TaNbRu2Co2Al2 (P-4m2)

TaNbRu2Co2Al2 was modelled from NbRuCoAl (F-43m) by making a 1 + 1 superlattice of Nb and Ta (001) planes.

How was it computed?
VASP relaxed the cell in PBEsol, with PBE PAW potentials (Al, Co, Nb_sv, Ru_pv, Ta_pv), a 450 eV cutoff, Gaussian smearing of 0.1 eV. That geometry also served for the hybrid HSE06 (VASP) and LDA+SOC (VASP).

Computing times, on virtual CPUs of a shared Intel Xeon server
Method | k-points | One run
PBEsol (VASP) | 8×8×6 | not given
LDA+SOC (VASP) | 8×8×6 | not given
r2SCAN (GPAW) | 8×8×6 | 4.5 min on 8 CPUs
HSE06 (VASP) | 8×8×6 | not given
PBEsol+DMFT (w2dynamics) | 8×8×6 | not given
One run is the wall time to compute the 8-atom cell from scratch, at fixed geometry with those k-points, plus any analysis of its bands, orbitals and charges, which differs between methods. HSE06 (VASP) takes its exact exchange from every second k-point along each axis. DMFT's k-points and times are for primitive cells, which can have fewer atoms, and one run covers its bands and all the iterations of its loop.

HSE06 tends to make a metal's bands too wide and its moments too large, so a GGA is often nearer to measurement. The density of states is a broadened average over interpolated bands, and can be 20% or more from the value at the Fermi level itself. Bulk TaNbRu2Co2Al2 (1 + 1 superlattice) was computed with parallel spins. At its relaxed geometry under PBEsol, one antiparallel start ends about 15 meV per magnetic atom higher, and no other order was tried.

Where are the atoms?
The crystal is tetragonal (P-4m2). Its primitive cell in JSON:
{"lattice_angstrom": [[0.0, -4.2556, 0.0], [-4.2556, 0.0, 0.0], [0.0, 0.0, -6.038]], "species": ["Al", "Al", "Co", "Co", "Ta", "Nb", "Ru", "Ru"], "fractional": [[0.5, 0.5, 0.0], [0.0, 0.0, 0.5], [0.0, 0.5, 0.7521], [0.5, 0.0, 0.2479], [0.0, 0.0, 0.0], [0.5, 0.5, 0.5], [0.5, 0.0, 0.7495], [0.0, 0.5, 0.2505]]}

What does the calculation predict?
Property | PBEsol | HSE06 | LDA+SOC
Formation energy (eV/atom) | −0.500 | n/a | n/a
Spin moment per atom (μB) | 0.24 | 0.25 | 0.18
Volume per atom (Å³) | 13.67 | n/a | n/a
Density of states within 0.4 eV of E_F (states/eV per atom) | 0.62 | 0.25 | 0.75

It has no band gap in PBEsol, and the states at the Fermi level are mainly Co d and Ru d. It has none in HSE06 either. Dynamical mean-field theory (PBEsol+DMFT in w2dynamics; U = 7.3 eV and J = 0.88 eV on Co d; U = 3 eV and J = 0.48 eV on Nb d; U = 4.7 eV and J = 0.62 eV on Ru d) describes the paramagnet at 600 K. Such results depend on U and J. The paramagnet is a metal whose quasiparticles are damped, so its mass enhancement is rough. It has a mass enhancement of 1.8 and no large unscreened d moment.

What is known of its stability?
At 0 K, the machine-learned potential MACE-MPA-0 finds no imaginary vibration in a supercell of 64 atoms.